Relaxed structures: YAlO3

Biaxial strain was applied to YAlO3 in the (0001) plane. Positive strain is tensile. The atoms and the rest of the lattice relaxed, so that the only stress is the imposed one.

YAlO3 (R-3c), -1.5% biaxial strain in the (0001) plane, relaxed in PBE (VASP):
{"group": "R-3c", "cell": {"a": 5.226, "c": 12.848}, "sites": [["Al", "6b", 0, 0, 0], ["O", "18e", 0, 0.4264, 0.25], ["Y", "6a", 0, 0, 0.25]]}

YAlO3 (R-3c), +1.5% biaxial strain in the (0001) plane, relaxed in PBE (VASP):
{"group": "R-3c", "cell": {"a": 5.385, "c": 12.662}, "sites": [["Al", "6b", 0, 0, 0], ["O", "18e", 0, 0.4205, 0.25], ["Y", "6a", 0, 0, 0.25]]}

YAlO3 (R-3c), +3% biaxial strain in the (0001) plane, relaxed in PBE (VASP):
{"group": "R-3c", "cell": {"a": 5.464, "c": 12.58}, "sites": [["Al", "6b", 0, 0, 0], ["O", "18e", 0, 0.418, 0.25], ["Y", "6a", 0, 0, 0.25]]}

YAlO3 (R-3c), +3% biaxial strain in the (0001) plane, other dimensions held, relaxed in PBE (VASP):
{"group": "R-3c", "cell": {"a": 5.464, "c": 12.751}, "sites": [["Al", "6b", 0, 0, 0], ["O", "18e", 0, 0.4178, 0.25], ["Y", "6a", 0, 0, 0.25]]}
